Relaxed structures: Cu6STe5

Biaxial strain was applied to Cu6STe5 in the (001) plane. Positive strain is tensile. The atoms and the rest of the lattice relaxed, so that the only stress is the imposed one.

Cu6STe5 (Pmm2), +0.5% biaxial strain in the (001) plane, relaxed in PBE+D3(BJ):
{"group": "Pmm2", "cell": {"a": 3.283, "b": 3.93, "c": 19.054}, "sites": [["Cu", "1b", 0, 0.5, 0.1359], ["Cu", "1b", 0, 0.5, 0.4838], ["Cu", "1b", 0, 0.5, 0.836], ["Cu", "1c", 0.5, 0, 0.1612], ["Cu", "1c", 0.5, 0, 0.5081], ["Cu", "1c", 0.5, 0, 0.8601], ["S", "1a", 0, 0, 0.0766], ["Te", "1a", 0, 0, 0.3953], ["Te", "1a", 0, 0, 0.7472], ["Te", "1d", 0.5, 0.5, 0.2511], ["Te", "1d", 0.5, 0.5, 0.5964], ["Te", "1d", 0.5, 0.5, 0.9483]]}

Cu6STe5 (Pmm2), +1% biaxial strain in the (001) plane, relaxed in PBE+D3(BJ):
{"group": "Pmm2", "cell": {"a": 3.299, "b": 3.95, "c": 18.902}, "sites": [["Cu", "1b", 0, 0.5, 0.1364], ["Cu", "1b", 0, 0.5, 0.4839], ["Cu", "1b", 0, 0.5, 0.8357], ["Cu", "1c", 0.5, 0, 0.1614], ["Cu", "1c", 0.5, 0, 0.508], ["Cu", "1c", 0.5, 0, 0.8596], ["S", "1a", 0, 0, 0.0769], ["Te", "1a", 0, 0, 0.3951], ["Te", "1a", 0, 0, 0.7466], ["Te", "1d", 0.5, 0.5, 0.2517], ["Te", "1d", 0.5, 0.5, 0.5965], ["Te", "1d", 0.5, 0.5, 0.9481]]}

Cu6STe5 (Pmm2), +1.5% biaxial strain in the (001) plane, relaxed in PBE+D3(BJ):
{"group": "Pmm2", "cell": {"a": 3.316, "b": 3.97, "c": 18.738}, "sites": [["Cu", "1b", 0, 0.5, 0.1369], ["Cu", "1b", 0, 0.5, 0.4841], ["Cu", "1b", 0, 0.5, 0.8354], ["Cu", "1c", 0.5, 0, 0.1617], ["Cu", "1c", 0.5, 0, 0.5079], ["Cu", "1c", 0.5, 0, 0.859], ["S", "1a", 0, 0, 0.0772], ["Te", "1a", 0, 0, 0.395], ["Te", "1a", 0, 0, 0.7458], ["Te", "1d", 0.5, 0.5, 0.2523], ["Te", "1d", 0.5, 0.5, 0.5967], ["Te", "1d", 0.5, 0.5, 0.9479]]}

Cu6STe5 (Pmm2), +1.5% biaxial strain in the (001) plane, other dimensions held, relaxed in PBE+D3(BJ):
{"group": "Pmm2", "cell": {"a": 3.316, "b": 3.97, "c": 19.196}, "sites": [["Cu", "1b", 0, 0.5, 0.1364], ["Cu", "1b", 0, 0.5, 0.4836], ["Cu", "1b", 0, 0.5, 0.8366], ["Cu", "1c", 0.5, 0, 0.161], ["Cu", "1c", 0.5, 0, 0.5073], ["Cu", "1c", 0.5, 0, 0.8601], ["S", "1a", 0, 0, 0.0781], ["Te", "1a", 0, 0, 0.3963], ["Te", "1a", 0, 0, 0.7489], ["Te", "1d", 0.5, 0.5, 0.2499], ["Te", "1d", 0.5, 0.5, 0.5945], ["Te", "1d", 0.5, 0.5, 0.9472]]}
